Computed properties of SrZn3S4 (P4/mmm)

This crystal was modelled from SrCa3S4 (P4/mmm) by replacing Ca by Zn.

How was it computed?
We optimised the atoms and lattice with plane-wave r2SCAN in our DFT code, keeping the symmetry. We then ran the hybrid HSE06 (our DFT code) on the result. For comparison we relaxed it with PBEsol (VASP) and the machine-learned potential PET-OMAD-S.

Computing times, on virtual CPUs of a shared AMD EPYC server
Method | k-points | One run
r2SCAN (our DFT code) | 6×6×2 | 38 s on 1 CPU
r2SCAN (GPAW) | 6×6×2 | not given
PBEsol (VASP) | 6×6×2 | not given
r2SCAN+D3(BJ) (our DFT code) | 6×6×2 | 14 s on 1 CPU
HSE06 (our DFT code) | 4×4×1 | 23 s on 1 CPU
LC-ωPBE (VASP) | 4×4×1 | not given
PET-OMAD-S | n/a | under 1 s on 1 CPU
One run is the wall time to compute the 8-atom cell from scratch, at fixed geometry with those k-points, plus any analysis of its bands, orbitals and charges, which differs between methods.

A machine-learned potential finds that this structure, once disturbed, distorts and gains at least 257 meV per atom. The formation energy's elemental references include the S8 molecule.

Where are the atoms?
{"space_group": "P4/mmm (No. 123)", "abc_angstrom": [3.926, 3.926, 10.212], "angles": [90, 90, 90], "sites": [["S", "1c", 0.5, 0.5, 0], ["S", "1d", 0.5, 0.5, 0.5], ["S", "2g", 0, 0, 0.276], ["Zn", "1b", 0, 0, 0.5], ["Zn", "2h", 0.5, 0.5, 0.2664], ["Sr", "1a", 0, 0, 0]]}

Sr has 6 S at 2.78 to 2.82 Å; Zn has 6 S at 2.29 to 2.78 Å.

What does the calculation predict?
Method | Band gap (eV) | Formation energy (eV/atom) | Volume per atom (Å³) | Highest TO phonon at Γ (cm⁻¹)
r2SCAN | 0.07 | −0.976 | 19.68 | n/a
HSE06 | 0.68 | n/a | n/a | n/a
PBEsol | 0.00 | −0.800 | 19.08 | 379
PET-OMAD-S | n/a | −0.820 | 19.04 | 381

LC-ωPBE typically makes a semiconductor's gap 4.5 eV too wide. The hybrid LC-ωPBE in the program VASP disagrees on the band gap, giving 5.42 eV.

What is known of its stability?
At 0 K, PBEsol finds it unstable, with imaginary vibration at the zone centre (down to 163i cm⁻¹).